Relaxed structures: Hf2ZrGeO8

In Hf2ZrGeO8, every Hf atom was replaced by Si or Sn. Each began in the structure of Hf2ZrGeO8, and the atoms and the lattice relaxed within its symmetry.

Hf2ZrGeO8 (Pmm2), unstable to distortion according to a learned potential, relaxed in AM05 (VASP):
{"group": "Pmm2", "cell": {"a": 3.5, "b": 3.514, "c": 10.488}, "sites": [["Ge", "1d", 0.5, 0.5, 0.248], ["Hf", "1a", 0, 0, 0.0006], ["Hf", "1d", 0.5, 0.5, 0.7507], ["O", "1b", 0, 0.5, 0.0934], ["O", "1b", 0, 0.5, 0.3334], ["O", "1b", 0, 0.5, 0.5967], ["O", "1b", 0, 0.5, 0.8466], ["O", "1c", 0.5, 0, 0.164], ["O", "1c", 0.5, 0, 0.405], ["O", "1c", 0.5, 0, 0.656], ["O", "1c", 0.5, 0, 0.9058], ["Zr", "1a", 0, 0, 0.4997]]}

Sn2ZrGeO8 (Pmm2), unstable to distortion according to a learned potential, relaxed in AM05 (VASP):
{"group": "Pmm2", "cell": {"a": 3.473, "b": 3.53, "c": 10.768}, "sites": [["Ge", "1d", 0.5, 0.5, 0.748], ["O", "1b", 0, 0.5, 0.0899], ["O", "1b", 0, 0.5, 0.3438], ["O", "1b", 0, 0.5, 0.5935], ["O", "1b", 0, 0.5, 0.8286], ["O", "1c", 0.5, 0, 0.1581], ["O", "1c", 0.5, 0, 0.4109], ["O", "1c", 0.5, 0, 0.6688], ["O", "1c", 0.5, 0, 0.9062], ["Sn", "1a", 0, 0, 0.9988], ["Sn", "1d", 0.5, 0.5, 0.2493], ["Zr", "1a", 0, 0, 0.5041]]}
